Relaxed structures: Ba4HfO6

Biaxial strain was applied to Ba4HfO6 in the (0001) plane. Positive strain is tensile. Indices refer to the conventional cell of the ordered crystal (R-3c). The atoms and the rest of the lattice relaxed, so that the only stress is the imposed one.

Ba4HfO6 (R-3c), relaxed in PBE (Quantum ESPRESSO):
{"group": "R-3c", "cell": {"a": 10.452, "c": 12.93}, "sites": [["Ba", "6a", 0, 0, 0.25], ["Ba", "18e", 0, 0.3613, 0.75], ["Hf", "6b", 0, 0, 0], ["O", "36f", 0.0237, 0.1764, 0.9039]]}

Ba4HfO6 (R-3c), -0.5% biaxial strain in the (0001) plane, relaxed in PBE (Quantum ESPRESSO):
{"group": "R-3c", "cell": {"a": 10.399, "c": 12.96}, "sites": [["Ba", "6a", 0, 0, 0.25], ["Ba", "18e", 0, 0.3614, 0.75], ["Hf", "6b", 0, 0, 0], ["O", "36f", 0.0235, 0.1767, 0.904]]}

Ba4HfO6 (R-3c), +0.5% biaxial strain in the (0001) plane, relaxed in PBE (Quantum ESPRESSO):
{"group": "R-3c", "cell": {"a": 10.504, "c": 12.901}, "sites": [["Ba", "6a", 0, 0, 0.25], ["Ba", "18e", 0, 0.3611, 0.75], ["Hf", "6b", 0, 0, 0], ["O", "36f", 0.024, 0.1761, 0.9039]]}

Ba4HfO6 (R-3c), +1% biaxial strain in the (0001) plane, relaxed in PBE (Quantum ESPRESSO):
{"group": "R-3c", "cell": {"a": 10.556, "c": 12.872}, "sites": [["Ba", "6a", 0, 0, 0.25], ["Ba", "18e", 0, 0.361, 0.25], ["Hf", "6b", 0, 0, 0], ["O", "36f", 0.0243, 0.1759, 0.4039]]}

Ba4HfO6 (R-3c), +1% biaxial strain in the (0001) plane, other dimensions held, relaxed in PBE (Quantum ESPRESSO):
{"group": "R-3c", "cell": {"a": 10.556, "c": 12.93}, "sites": [["Ba", "6a", 0, 0, 0.25], ["Ba", "18e", 0, 0.3614, 0.75], ["Hf", "6b", 0, 0, 0], ["O", "36f", 0.0243, 0.1757, 0.9041]]}
